Relaxed structures: Ti6CN5

The amount of P in Ti6CN5 was varied, by putting it in place of one N atom (site 3 of 3) in cells of 24 and 12 atoms. In each cell the atoms and the lattice relaxed.

P substituting for N (site 3 of 3) in Ti6CN5 (P2/m), 10% P, relaxed in PBEsol (Quantum ESPRESSO):
24
Lattice="0 -6.0678 0 5.2524 -3.0339 -0.0006 -0.0008 3.0339 7.4145" pbc="T T T"
Ti 3.606 -4.551 1.144
Ti 0.839 -2.931 1.141
Ti 0.839 -0.103 1.141
Ti 3.494 -1.517 1.229
N 4.383 -6.066 2.487
P 1.748 -4.551 2.482
N 4.383 -3.035 2.487
N 1.745 -1.517 2.478
Ti 0 -1.517 3.707
Ti 2.683 -2.918 3.796
Ti 5.121 -1.517 3.8
Ti 2.683 -0.116 3.796
N 3.52 -4.551 4.942
N 0.863 -3.017 4.937
N 0.863 -0.016 4.937
N 3.498 -1.517 5.035
Ti 1.769 -4.551 6.165
Ti 4.361 -3.039 6.18
Ti 1.757 -1.517 6.188
Ti 4.361 0.005 6.18
N 0.004 1.517 7.329
N 5.241 -4.551 7.401
C 2.628 -3.047 7.407
C 2.628 0.013 7.407

P substituting for N (site 3 of 3) in Ti6CN5 (P2/m), 20% P, relaxed in PBEsol (Quantum ESPRESSO):
12
Lattice="0 -3.0506 0 -5.3492 0 0.0033 0.0046 0 -7.5749" pbc="T T T"
Ti -4.526 0 -6.558
Ti -1.674 -1.525 -6.401
P -3.574 -1.525 -5.041
N -0.889 0 -5.021
Ti -0.143 -1.525 -3.697
Ti -2.565 0 -3.556
N -4.471 0 -2.511
N -1.775 -1.525 -2.435
Ti -3.536 -1.525 -1.267
Ti -0.903 0 -1.263
N 0 -1.525 -0.093
C -2.666 0 -0.016
